Crystal record: Ga4Sb3N (Pm-3m)

Ga4Sb3N was modelled from GaN (Fm-3m) by replacing 75% of the N by As in an ordered pattern, then replacing As by Sb.

r2SCAN: meta-GGA DFT (VASP), gave the structure
PBEsol: plane-wave DFT (VASP), relaxed for itself
PET-OMat-S: machine-learned potential, relaxed for itself

Computing times, on virtual CPUs of a shared AMD EPYC server
Method | k-points | One run
r2SCAN (VASP) | 7×7×7 | 3.8 min on 1 CPU
PBEsol (VASP) | 7×7×7 | 1.8 min on 1 CPU
LAK (VASP) | 7×7×7 | 3.3 min on 2 CPUs
PET-OMat-S | n/a | under 1 s on 1 CPU
One run is the wall time to compute the 8-atom cell from scratch, at fixed geometry with those k-points, plus any analysis of its bands, orbitals and charges, which differs between methods.

A machine-learned potential finds that this structure, once disturbed, distorts and gains at least 389 meV per atom. r2SCAN: This metal's shear constants change too much with the k-mesh or smearing to give. The density of states is a broadened average over interpolated bands, and can be 20% or more from the value at the Fermi level itself.

The crystal is cubic (Pm-3m). Its primitive cell in extended XYZ format, in Å:
8
Lattice="5.5106 0 0 0 5.5106 0 0 0 5.5106" pbc="T T T"
Sb 2.755 2.755 2.755
Sb 0 0 2.755
Sb 0 2.755 0
N 2.755 0 0
Ga 0 0 0
Ga 2.755 2.755 0
Ga 2.755 0 2.755
Ga 0 2.755 2.755

Property | Method and value
Formation energy (eV/atom) | r2SCAN gives 0.537, PBEsol gives 0.482, PET-OMat-S gives 0.508
Volume per atom (Å³) | r2SCAN gives 20.92, PBEsol gives 20.56, PET-OMat-S gives 21.79
Bulk modulus (GPa) | r2SCAN gives 71, PBEsol gives 73, PET-OMat-S gives 50
Density of states at E_F (states/eV per atom) | r2SCAN gives 0.51, PBEsol gives 0.52

It has no band gap in r2SCAN, and the states at the Fermi level are mainly N p and Sb p. With 9×9×9 k-points in place of 7×7×7, r2SCAN gives a density of states at E_F of 0.59 states/eV per atom. The hybrid HSE06 in the program VASP has no result, as it failed a test of convergence.

At 0 K, PBEsol finds it unstable, with imaginary vibration at the zone centre (down to 277i cm⁻¹). In r2SCAN it is unstable against its elements.